GaAlInP2As (Cm)

This crystal was built from GaAl2P2As (Cm; itself made from AlP by substitution) by replacing 50% of the Al by In in an ordered pattern.

Method
Our DFT code relaxed the cell in r2SCAN, with our DFT code's soft PAW datasets, plane waves to 500 eV, Gaussian smearing of 0.02 eV. That geometry also served for the hybrid PBE0@PBE (GPAW). A copy was also relaxed with PBEsol (our DFT code).

Computing times, on virtual CPUs of a shared Intel Xeon (Granite Rapids) server
Method | k-points | One run
r2SCAN (our DFT code) | 6×3×6 | 3.7 min on 2 CPUs
r2SCAN (VASP) | 6×3×6 | not given
PBEsol (our DFT code) | 6×3×6 | 3.5 min on 1 CPU
LAK (VASP) | 6×3×6 | not given
PBE0@PBE (GPAW) | 3×2×3 | not given
One run is the wall time to compute the 12-atom cell from scratch, at fixed geometry with those k-points, plus any analysis of its bands, orbitals and charges, which differs between methods.

The formation energy's elemental references include orthorhombic P.

Structure
The crystal is monoclinic (Cm). Its primitive cell in extended XYZ format, in Å:
12
Lattice="0 4.0081 0 -1.8474 0 7.8215 8.7552 -2.004 -0.0047" pbc="T T T"
Al -1.802 0 7.742
Al 4.483 0 5.282
In -0.891 0 3.984
In 5.541 0 1.194
P 0.078 0 6.304
P 3.167 2.004 4.939
P 4.05 2.004 0.918
P 5.651 0 7.38
Ga 1.357 2.004 6.536
Ga 2.379 2.004 2.624
As 6.283 0 3.662
As 1.009 0 2.206

Properties
Property | Method and value
Band gap (eV) | r2SCAN gives 1.43, PBE0@PBE gives 2.44, PBEsol gives 0.96
Formation energy (eV/atom) | r2SCAN gives −0.499, PBEsol gives −0.343
Volume per atom (Å³) | r2SCAN gives 22.87, PBEsol gives 22.68
Bulk modulus (GPa) | PBEsol gives 73

In r2SCAN the gap is direct; the valence edge is mainly As p and P p.

Stability
At 0 K, PBEsol finds no imaginary vibration at the zone centre. Its r2SCAN energy of mixing from GaAl2P2As and GaIn2P2As in the Cm structure is +12 meV/atom.